Relaxed structures: In3Al2B2N7

Hydrostatic pressure was applied to In3Al2B2N7. The atoms and the lattice relaxed at each pressure.

In3Al2B2N7 (I4mm), unstable to distortion according to a learned potential, relaxed in PBEsol (VASP):
{"group": "I4mm", "cell": {"a": 3.189, "c": 28.152}, "sites": [["Al", "2a", 0, 0, 0.791], ["Al", "2a", 0, 0, 0.9442], ["B", "2a", 0, 0, 0.0565], ["B", "2a", 0, 0, 0.5017], ["In", "2a", 0, 0, 0.2132], ["In", "2a", 0, 0, 0.3694], ["In", "2a", 0, 0, 0.6242], ["N", "2a", 0, 0, 0.0071], ["N", "2a", 0, 0, 0.1108], ["N", "2a", 0, 0, 0.2926], ["N", "2a", 0, 0, 0.4492], ["N", "2a", 0, 0, 0.5508], ["N", "2a", 0, 0, 0.7173], ["N", "2a", 0, 0, 0.872]]}

In3Al2B2N7 (I4mm), at 3 GPa, relaxed in r2SCAN (VASP):
{"group": "I4mm", "cell": {"a": 3.212, "c": 27.508}, "sites": [["Al", "2a", 0, 0, 0.7911], ["Al", "2a", 0, 0, 0.9442], ["B", "2a", 0, 0, 0.0572], ["B", "2a", 0, 0, 0.5022], ["In", "2a", 0, 0, 0.2119], ["In", "2a", 0, 0, 0.3694], ["In", "2a", 0, 0, 0.6251], ["N", "2a", 0, 0, 0.0075], ["N", "2a", 0, 0, 0.1132], ["N", "2a", 0, 0, 0.2917], ["N", "2a", 0, 0, 0.4489], ["N", "2a", 0, 0, 0.5515], ["N", "2a", 0, 0, 0.7158], ["N", "2a", 0, 0, 0.8704]]}

In3Al2B2N7 (I4mm), at 3 GPa, relaxed in PBEsol (VASP):
{"group": "I4mm", "cell": {"a": 3.164, "c": 27.969}, "sites": [["Al", "2a", 0, 0, 0.7908], ["Al", "2a", 0, 0, 0.9441], ["B", "2a", 0, 0, 0.0571], ["B", "2a", 0, 0, 0.502], ["In", "2a", 0, 0, 0.2124], ["In", "2a", 0, 0, 0.3691], ["In", "2a", 0, 0, 0.6252], ["N", "2a", 0, 0, 0.0073], ["N", "2a", 0, 0, 0.1123], ["N", "2a", 0, 0, 0.2919], ["N", "2a", 0, 0, 0.4489], ["N", "2a", 0, 0, 0.5516], ["N", "2a", 0, 0, 0.7165], ["N", "2a", 0, 0, 0.871]]}

In3Al2B2N7 (I4mm), at 6 GPa, relaxed in r2SCAN (VASP):
{"group": "I4mm", "cell": {"a": 3.182, "c": 27.459}, "sites": [["Al", "2a", 0, 0, 0.7909], ["Al", "2a", 0, 0, 0.9442], ["B", "2a", 0, 0, 0.0575], ["B", "2a", 0, 0, 0.5023], ["In", "2a", 0, 0, 0.2115], ["In", "2a", 0, 0, 0.3691], ["In", "2a", 0, 0, 0.6255], ["N", "2a", 0, 0, 0.0075], ["N", "2a", 0, 0, 0.1142], ["N", "2a", 0, 0, 0.2912], ["N", "2a", 0, 0, 0.4487], ["N", "2a", 0, 0, 0.552], ["N", "2a", 0, 0, 0.7156], ["N", "2a", 0, 0, 0.8699]]}

In3Al2B2N7 (I4mm), at 6 GPa, relaxed in PBEsol (VASP):
{"group": "I4mm", "cell": {"a": 3.14, "c": 27.847}, "sites": [["Al", "2a", 0, 0, 0.7906], ["Al", "2a", 0, 0, 0.944], ["B", "2a", 0, 0, 0.0575], ["B", "2a", 0, 0, 0.5021], ["In", "2a", 0, 0, 0.2119], ["In", "2a", 0, 0, 0.3688], ["In", "2a", 0, 0, 0.6258], ["N", "2a", 0, 0, 0.0073], ["N", "2a", 0, 0, 0.1134], ["N", "2a", 0, 0, 0.2914], ["N", "2a", 0, 0, 0.4486], ["N", "2a", 0, 0, 0.5521], ["N", "2a", 0, 0, 0.7161], ["N", "2a", 0, 0, 0.8703]]}

In3Al2B2N7 (I4mm), at 9 GPa, relaxed in r2SCAN (VASP):
{"group": "I4mm", "cell": {"a": 3.155, "c": 27.405}, "sites": [["Al", "2a", 0, 0, 0.7907], ["Al", "2a", 0, 0, 0.9441], ["B", "2a", 0, 0, 0.0577], ["B", "2a", 0, 0, 0.5024], ["In", "2a", 0, 0, 0.2111], ["In", "2a", 0, 0, 0.3688], ["In", "2a", 0, 0, 0.6259], ["N", "2a", 0, 0, 0.0074], ["N", "2a", 0, 0, 0.1152], ["N", "2a", 0, 0, 0.2908], ["N", "2a", 0, 0, 0.4484], ["N", "2a", 0, 0, 0.5524], ["N", "2a", 0, 0, 0.7154], ["N", "2a", 0, 0, 0.8694]]}

In3Al2B2N7 (I4mm), at 9 GPa, relaxed in PBEsol (VASP):
{"group": "I4mm", "cell": {"a": 3.119, "c": 27.734}, "sites": [["Al", "2a", 0, 0, 0.7905], ["Al", "2a", 0, 0, 0.944], ["B", "2a", 0, 0, 0.0579], ["B", "2a", 0, 0, 0.5022], ["In", "2a", 0, 0, 0.2115], ["In", "2a", 0, 0, 0.3686], ["In", "2a", 0, 0, 0.6263], ["N", "2a", 0, 0, 0.0074], ["N", "2a", 0, 0, 0.1144], ["N", "2a", 0, 0, 0.291], ["N", "2a", 0, 0, 0.4483], ["N", "2a", 0, 0, 0.5526], ["N", "2a", 0, 0, 0.7158], ["N", "2a", 0, 0, 0.8697]]}
